Relaxed structures: XeC2O4F2

Hydrostatic pressure was applied to XeC2O4F2. The atoms and the lattice relaxed at each pressure.

XeC2O4F2 (C2/m), relaxed in LDA (VASP):
{"group": "C2/m", "cell": {"a": 5.881, "b": 9.543, "c": 4.75, "beta": 90.24}, "sites": [["C", "4h", 0, 0.3115, 0.5], ["F", "4i", 0.2019, 0, 0.3436], ["O", "8j", 0.093, 0.3093, 0.283], ["Xe", "2a", 0, 0, 0]]}

XeC2O4F2 (C2/m), relaxed in HSE06+D3(BJ) (our DFT code):
{"group": "C2/m", "cell": {"a": 6.349, "b": 10.381, "c": 4.983, "beta": 90.01}, "sites": [["C", "4h", 0, 0.3163, 0.5], ["F", "4i", 0.1922, 0, 0.3147], ["O", "8j", 0.0892, 0.3152, 0.298], ["Xe", "2a", 0, 0, 0]]}

XeC2O4F2 (C2/m), at 0.5 GPa, relaxed in rVV10 (our DFT code):
{"group": "C2/m", "cell": {"a": 6.204, "b": 9.893, "c": 4.741, "beta": 92.47}, "sites": [["C", "4h", 0, 0.3129, 0.5], ["F", "4i", 0.2033, 0, 0.6686], ["O", "8j", 0.096, 0.3113, 0.7184], ["Xe", "2a", 0, 0, 0]]}

XeC2O4F2 (C2/m), at 0.5 GPa, relaxed in r2SCAN+D3(BJ) (our DFT code):
{"group": "C2/m", "cell": {"a": 6.132, "b": 9.795, "c": 4.902, "beta": 90.51}, "sites": [["C", "4h", 0, 0.3136, 0.5], ["F", "4i", 0.1931, 0, 0.334], ["O", "8j", 0.0869, 0.3124, 0.2907], ["Xe", "2a", 0, 0, 0]]}

XeC2O4F2 (C2/m), at 0.5 GPa, relaxed in HSE06+D3(BJ) (our DFT code):
{"group": "C2/m", "cell": {"a": 6.275, "b": 10.137, "c": 4.847, "beta": 91.09}, "sites": [["C", "4h", 0, 0.3154, 0.5], ["F", "4i", 0.1957, 0, 0.6826], ["O", "8j", 0.0924, 0.3142, 0.7083], ["Xe", "2a", 0, 0, 0]]}

XeC2O4F2 (C2/m), at 1 GPa, relaxed in rVV10 (our DFT code):
{"group": "C2/m", "cell": {"a": 6.159, "b": 9.782, "c": 4.688, "beta": 92.94}, "sites": [["C", "4h", 0, 0.3126, 0.5], ["F", "4i", 0.2055, 0, 0.668], ["O", "8j", 0.0974, 0.3108, 0.7215], ["Xe", "2a", 0, 0, 0]]}

XeC2O4F2 (C2/m), at 1 GPa, relaxed in r2SCAN+D3(BJ) (our DFT code):
{"group": "C2/m", "cell": {"a": 6.098, "b": 9.698, "c": 4.803, "beta": 90.58}, "sites": [["C", "4h", 0, 0.313, 0.5], ["F", "4i", 0.1966, 0, 0.6662], ["O", "8j", 0.0904, 0.3117, 0.7137], ["Xe", "2a", 0, 0, 0]]}

XeC2O4F2 (C2/m), at 1 GPa, relaxed in HSE06+D3(BJ) (our DFT code):
{"group": "C2/m", "cell": {"a": 6.205, "b": 9.955, "c": 4.788, "beta": 91.46}, "sites": [["C", "4h", 0, 0.3149, 0.5], ["F", "4i", 0.1974, 0, 0.6798], ["O", "8j", 0.093, 0.3136, 0.7119], ["Xe", "2a", 0, 0, 0]]}

XeC2O4F2 (C2/m), at 1.5 GPa, relaxed in rVV10 (our DFT code):
{"group": "C2/m", "cell": {"a": 6.121, "b": 9.693, "c": 4.642, "beta": 93.35}, "sites": [["C", "4h", 0, 0.3122, 0.5], ["F", "4i", 0.2076, 0, 0.6678], ["O", "8j", 0.0986, 0.3103, 0.7241], ["Xe", "2a", 0, 0, 0]]}

XeC2O4F2 (C2/m), at 1.5 GPa, relaxed in LDA (VASP):
{"group": "C2/m", "cell": {"a": 5.796, "b": 9.334, "c": 4.587, "beta": 91.44}, "sites": [["C", "4h", 0, 0.3107, 0.5], ["F", "4i", 0.2076, 0, 0.6547], ["O", "8j", 0.098, 0.308, 0.7257], ["Xe", "2a", 0, 0, 0]]}

XeC2O4F2 (C2/m), at 1.5 GPa, relaxed in r2SCAN+D3(BJ) (our DFT code):
{"group": "C2/m", "cell": {"a": 6.069, "b": 9.613, "c": 4.731, "beta": 91.38}, "sites": [["C", "4h", 0, 0.3127, 0.5], ["F", "4i", 0.1992, 0, 0.6664], ["O", "8j", 0.0929, 0.3113, 0.7172], ["Xe", "2a", 0, 0, 0]]}

XeC2O4F2 (C2/m), at 1.5 GPa, relaxed in HSE06+D3(BJ) (our DFT code):
{"group": "C2/m", "cell": {"a": 6.158, "b": 9.829, "c": 4.722, "beta": 92.02}, "sites": [["C", "4h", 0, 0.3145, 0.5], ["F", "4i", 0.1997, 0, 0.6787], ["O", "8j", 0.0947, 0.313, 0.7154], ["Xe", "2a", 0, 0, 0]]}
